Relaxed structures: InAl2PAs2

One point defect at a time was put into InAl2PAs2: Al vacancy (next to 2 As and 2 P); Al-on-As antisite (next to 4 Al). The perfect cell has 30 atoms. Its lattice was held, and the atoms relaxed.

A neutral Al vacancy (next to 2 As and 2 P) in InAl2PAs2 (Imm2), 30-atom cell, spin-polarized, relaxed in PBE (VASP):
29
Lattice="8.1788 -4.1085 0 -4.0894 -8.217 0 -6.1341 -2.0542 -8.716" pbc="T T T"
In -6.134 -6.163 -8.654
In -2.032 -14.299 -8.591
In -6.147 -10.352 -8.591
In -2.051 -10.342 -8.564
In -2.038 -6.092 -8.564
P -6.1 -8.226 -7.128
P -2.045 -8.217 -7.105
P -6.168 -4.099 -7.128
P -2.072 -12.336 -6.977
P -2.017 -4.098 -6.977
Al 0.022 -12.329 -5.866
Al -4.111 -4.105 -5.866
Al -4.079 -8.242 -5.806
Al -0.011 -8.192 -5.806
As -4.1 -10.327 -4.438
As 0.02 -10.278 -4.413
As -4.109 -6.156 -4.413
As 4.089 -6.163 -4.414
As 0.011 -6.107 -4.438
Al -2.048 -10.3 -3.029
Al 2.045 -10.271 -2.97
Al -2.041 -6.134 -3.029
Al 2.047 -6.146 -2.999
Al -2.047 -2.071 -2.999
As -2.045 -8.217 -1.636
As 2.036 -8.214 -1.574
As -2.069 -4.116 -1.585
As 2.069 -4.101 -1.585
As 6.142 -4.111 -1.574

A neutral Al-on-As antisite (next to 4 Al) in InAl2PAs2 (Imm2), 30-atom cell, spin-polarized, relaxed in PBE (VASP):
30
Lattice="8.1788 -4.1085 0 -4.0894 -8.217 0 -6.1341 -2.0542 -8.716" pbc="T T T"
In 2.055 -6.179 -8.663
In -6.144 -6.147 -8.663
In -6.109 -10.251 -8.612
In -2.07 -10.292 -8.612
In -2.045 -6.163 -8.649
P -2.051 -12.356 -7.096
P -6.128 -8.186 -7.096
P -2.031 -8.213 -7.104
P -6.134 -4.108 -7.105
P -2.058 -4.112 -7.104
Al 0 -12.325 -5.821
Al 0.007 -8.242 -5.816
Al -4.072 -8.126 -5.823
Al -0.017 -4.199 -5.823
Al -4.096 -4.084 -5.816
Al -4.089 -10.271 -4.373
As 0.061 -10.285 -4.411
As -0.021 -6.217 -4.389
As -4.068 -6.109 -4.389
As 4.028 -6.149 -4.411
Al -1.936 -10.252 -2.961
Al 2.077 -10.269 -2.976
Al -2.045 -6.163 -2.962
Al 2.012 -6.164 -2.976
Al -2.153 -2.073 -2.961
As -2.009 -8.209 -1.568
As 2.045 -8.217 -1.584
As -2.08 -4.117 -1.568
As 2.044 -4.105 -1.598
As 6.135 -4.112 -1.598
